Crystal record: Ta2Nb4Mo3W3 (Cm)

This crystal was modelled from TaNb2Mo3 (P2/m; itself made from Nb by substitution) by replacing 50% of the Mo by W in an ordered pattern.

r2SCAN: meta-GGA DFT (our DFT code), gave the structure
HSE06: hybrid DFT (our DFT code), relaxed for itself
PBEsol: plane-wave DFT (our DFT code), relaxed for itself

Computing times, on virtual CPUs of a shared AMD EPYC server
Method | k-points | One run
r2SCAN (our DFT code) | 7×7×4 | 2.6 min on 1 CPU
PBEsol (our DFT code) | 7×7×4 | 2 min on 1 CPU
TM (VASP) | 7×7×4 | not given
r2SCAN+SOC (our DFT code) | 7×7×4 | 1.9 min on 4 CPUs
HSE06 (our DFT code) | 7×7×4 | 1.7 min on 8 CPUs
HSEsol (our DFT code) | 7×7×4 | 98 s on 8 CPUs
One run is the wall time to compute the 12-atom cell from scratch, at fixed geometry with those k-points, plus any analysis of its bands, orbitals and charges, which differs between methods.

HSE06 tends to make a metal's bands too wide and its moments too large, so a GGA is often nearer to measurement. The density of states is a broadened average over interpolated bands, and can be 20% or more from the value at the Fermi level itself.

The crystal is monoclinic (Cm). Its primitive cell in POSCAR format:
Ta2Nb4Mo3W3
1.0
-2.8071 4.5235 -0.0041
-2.8071 -4.5235 -0.0041
-2.7957 0 7.8882
Nb W Mo Ta
4 3 3 2
Direct
0.6655 0.1653 0.8335
0.1653 0.6655 0.8335
0.8326 0.3366 0.1665
0.3366 0.8326 0.1665
0.3345 0.3345 0.6659
0.0015 0.0015 0.0004
0.1641 0.1641 0.3337
0.8361 0.8361 0.6668
0.4988 0.4988 0.9997
0.665 0.665 0.3335
0.9978 0.5021 0.5
0.5021 0.9978 0.5

At 0 K, r2SCAN finds no imaginary vibration at the zone centre.

Property | Method and value
Formation energy (eV/atom) | r2SCAN gives −0.068, HSE06 gives −0.069, PBEsol gives −0.076
Volume per atom (Å³) | r2SCAN gives 16.70, HSE06 gives 16.56, PBEsol gives 16.36
Bulk modulus (GPa) | PBEsol gives 246
Density of states within 0.4 eV of E_F (states/eV per atom) | r2SCAN gives 0.73, HSE06 gives 0.63, PBEsol gives 0.72
Shear modulus (GPa) | PBEsol gives 84
Debye temperature from elasticity (K) | PBEsol gives 332

It has no band gap in r2SCAN. It has none in HSE06 or HSEsol either. The machine-learned potential SevenNet-l3i5 disagrees on the shear modulus, giving 49 GPa.